Relaxed structures: SnGe2Si13

In SnGe2Si13, one Ge atom in 4 (site 1 of 2) was replaced by P, As or In. All runs used one cell of 32 atoms, in which the atoms and the lattice relaxed.

P substituting for Ge (site 1 of 2) in SnGe2Si13 (P-42m), 1 in 4, relaxed in r2SCAN:
{"group": "I-4m2", "cell": {"a": 7.821, "c": 21.952}, "sites": [["Ge", "2b", 0, 0, 0.5], ["Ge", "4e", 0, 0, 0.2526], ["P", "2a", 0, 0, 0], ["Si", "2c", 0, 0.5, 0.25], ["Si", "2d", 0, 0.5, 0.75], ["Si", "8i", 0, 0.2345, 0.0662], ["Si", "8i", 0, 0.2375, 0.5681], ["Si", "8i", 0, 0.2535, 0.8107], ["Si", "8i", 0, 0.2594, 0.3134], ["Si", "16j", 0.2466, 0.2492, 0.8727], ["Sn", "4f", 0, 0.5, 0.5014]]}

P substituting for Ge (site 1 of 2) in SnGe2Si13 (P-42m), 1 in 4, relaxed in PBEsol:
{"group": "I-4m2", "cell": {"a": 7.808, "c": 21.882}, "sites": [["Ge", "2b", 0, 0, 0.5], ["Ge", "4e", 0, 0, 0.2531], ["P", "2a", 0, 0, 0], ["Si", "2c", 0, 0.5, 0.25], ["Si", "2d", 0, 0.5, 0.75], ["Si", "8i", 0, 0.2341, 0.0661], ["Si", "8i", 0, 0.2373, 0.5683], ["Si", "8i", 0, 0.2532, 0.8105], ["Si", "8i", 0, 0.2601, 0.3137], ["Si", "16j", 0.2462, 0.2489, 0.8727], ["Sn", "4f", 0, 0.5, 0.5014]]}

As substituting for Ge (site 1 of 2) in SnGe2Si13 (P-42m), 1 in 4, relaxed in r2SCAN:
{"group": "I-4m2", "cell": {"a": 7.842, "c": 22.03}, "sites": [["As", "2a", 0, 0, 0], ["Ge", "2b", 0, 0, 0.5], ["Ge", "4e", 0, 0, 0.251], ["Si", "2c", 0, 0.5, 0.25], ["Si", "2d", 0, 0.5, 0.75], ["Si", "8i", 0, 0.2371, 0.5681], ["Si", "8i", 0, 0.2425, 0.0687], ["Si", "8i", 0, 0.2547, 0.8111], ["Si", "8i", 0, 0.2573, 0.3122], ["Si", "16j", 0.2486, 0.2509, 0.8719], ["Sn", "4f", 0, 0.5, 0.5015]]}

As substituting for Ge (site 1 of 2) in SnGe2Si13 (P-42m), 1 in 4, relaxed in PBEsol:
{"group": "I-4m2", "cell": {"a": 7.83, "c": 21.958}, "sites": [["As", "2a", 0, 0, 0], ["Ge", "2b", 0, 0, 0.5], ["Ge", "4e", 0, 0, 0.2513], ["Si", "2c", 0, 0.5, 0.25], ["Si", "2d", 0, 0.5, 0.75], ["Si", "8i", 0, 0.237, 0.5682], ["Si", "8i", 0, 0.2423, 0.0687], ["Si", "8i", 0, 0.2546, 0.811], ["Si", "8i", 0, 0.2577, 0.3123], ["Si", "16j", 0.2483, 0.2508, 0.8719], ["Sn", "4f", 0, 0.5, 0.5016]]}

In substituting for Ge (site 1 of 2) in SnGe2Si13 (P-42m), 1 in 4, spin-polarized, relaxed in r2SCAN:
{"group": "I-4m2", "cell": {"a": 7.822, "c": 22.522}, "sites": [["Ge", "2b", 0, 0, 0.5], ["Ge", "4e", 0, 0, 0.2461], ["In", "2a", 0, 0, 0], ["Si", "2c", 0, 0.5, 0.25], ["Si", "2d", 0, 0.5, 0.75], ["Si", "8i", 0, 0.2374, 0.5672], ["Si", "8i", 0, 0.2492, 0.0738], ["Si", "8i", 0, 0.2492, 0.3089], ["Si", "8i", 0, 0.2578, 0.8127], ["Si", "16j", 0.2455, 0.2458, 0.3707], ["Sn", "4f", 0, 0.5, 0.0002]]}

In substituting for Ge (site 1 of 2) in SnGe2Si13 (P-42m), 1 in 4, spin-polarized, relaxed in PBEsol:
{"group": "I-4m2", "cell": {"a": 7.804, "c": 22.467}, "sites": [["Ge", "2b", 0, 0, 0.5], ["Ge", "4e", 0, 0, 0.2458], ["In", "2a", 0, 0, 0], ["Si", "2c", 0, 0.5, 0.25], ["Si", "2d", 0, 0.5, 0.75], ["Si", "8i", 0, 0.2373, 0.5672], ["Si", "8i", 0, 0.2487, 0.0738], ["Si", "8i", 0, 0.2491, 0.3088], ["Si", "8i", 0, 0.2582, 0.813], ["Si", "16j", 0.2453, 0.2455, 0.3707], ["Sn", "4f", 0, 0.5, 0.0003]]}
